BaSrZnGe (R3m)

This crystal was derived from BaSrZnAl (R3m) by replacing Al by Ge.

Structure relaxed by r2SCAN in our DFT code. Also run on that structure: the hybrid HSE06 (our DFT code) and PBEsol+SOC (GPAW). Relaxed separately: PBEsol (our DFT code).

Computing times, on virtual CPUs of a shared AMD EPYC server
Method | k-points | One run
r2SCAN (our DFT code) | 10×10×10 | 86 s on 1 CPU
PBEsol (our DFT code) | 10×10×10 | 54 s on 1 CPU
PBEsol+SOC (GPAW) | 10×10×10 | not given
r2SCAN+D3(BJ) (GPAW) | 10×10×10 | not given
HSE06 (our DFT code) | 8×8×8 | 48 s on 6 CPUs
One run is the wall time to compute the 4-atom cell from scratch, at fixed geometry with those k-points, plus any analysis of its bands, orbitals and charges, which differs between methods.

The Fermi velocity is from interpolated bands, which at times puts it 10 to 20% too low. HSE06 tends to make a metal's bands too wide and its moments too large, so a GGA is often nearer to measurement. The density of states is a broadened average over interpolated bands, and can be 20% or more from the value at the Fermi level itself.

Trigonal, R3m (No. 160, hexagonal axes), with a = 4.378 Å, c = 25.756 Å
Ge 3a (0, 0, 0.2429)
Zn 3a (0, 0, 0.5724)
Sr 3a (0, 0, 0.8236)
Ba 3a (0, 0, 0.9996)

At 0 K, r2SCAN finds no imaginary vibration in a supercell of 256 atoms.

Property | Method and value
Formation energy (eV/atom) | r2SCAN gives −0.471, PBEsol gives −0.411
Volume per atom (Å³) | r2SCAN gives 35.63, PBEsol gives 34.11
Bulk modulus (GPa) | PBEsol gives 25
Density of states at E_F (states/eV per atom) | r2SCAN gives 0.40, HSE06 gives 0.32, PBEsol gives 0.51, PBEsol+SOC gives 0.51
Shear modulus (GPa) | PBEsol gives 14
Debye temperature from elasticity (K) | PBEsol gives 185
Highest phonon at Γ (cm⁻¹) | PBEsol gives 222
Mean Fermi velocity (10⁵ m/s) | r2SCAN gives 2.6, HSE06 gives 2.6, PBEsol gives 2.6, PBEsol+SOC gives 2.6

It has no band gap in r2SCAN. It has none in HSE06 either. The machine-learned potential PET-OMat-S disagrees on the Debye temperature from elasticity, giving 136 K.